Crystal record: IrCoGe (P63/mmc)

IrCoGe was built from PtNiGe (P63/mmc; itself made from Ni2Si by substitution) by replacing Pt by Ir, then replacing Ni by Co.

The geometry is from PBEsol (VASP, 500 eV cutoff) under symmetry constraints. Values from the machine-learned potential MACE-MPA-0 follow a separate relaxation.

Computing times, on virtual CPUs of a shared server
Method | k-points | One run
PBEsol (VASP) | 11×11×7 | 2.4 min on 1 CPU
rSCAN (VASP) | 11×11×7 | 5.6 min on 2 CPUs
MACE-MPA-0 | n/a | under 1 s on 1 CPU
One run is the wall time to compute the 6-atom cell from scratch, at fixed geometry with those k-points, plus any analysis of its bands, orbitals and charges, which differs between methods.

A machine-learned potential finds that this structure, once disturbed, distorts and gains at least 69 meV per atom. The density of states is a broadened average over interpolated bands, and can be 20% or more from the value at the Fermi level itself. The properties listed below are for a state with no moment on Co.

{"space_group": "P63/mmc (No. 194)", "abc_angstrom": [4.035, 4.035, 5.367], "angles": [90, 90, 120], "sites": [["Co", "2c", 0.3333, 0.6667, 0.25], ["Ge", "2d", 0.6667, 0.3333, 0.25], ["Ir", "2a", 0, 0, 0]]}

At 0 K, MACE-MPA-0 finds it unstable, with imaginary vibration in a supercell of 48 atoms (down to 59i cm⁻¹).

Method | Formation energy (eV/atom) | Volume per atom (Å³) | Bulk modulus (GPa) | Density of states at E_F (states/eV per atom)
PBEsol | −0.137 | 12.61 | n/a | 0.70
MACE-MPA-0 | −0.099 | 13.09 | 273 | n/a

It has no band gap in PBEsol, and the states at the Fermi level are mainly Co d and Ir d.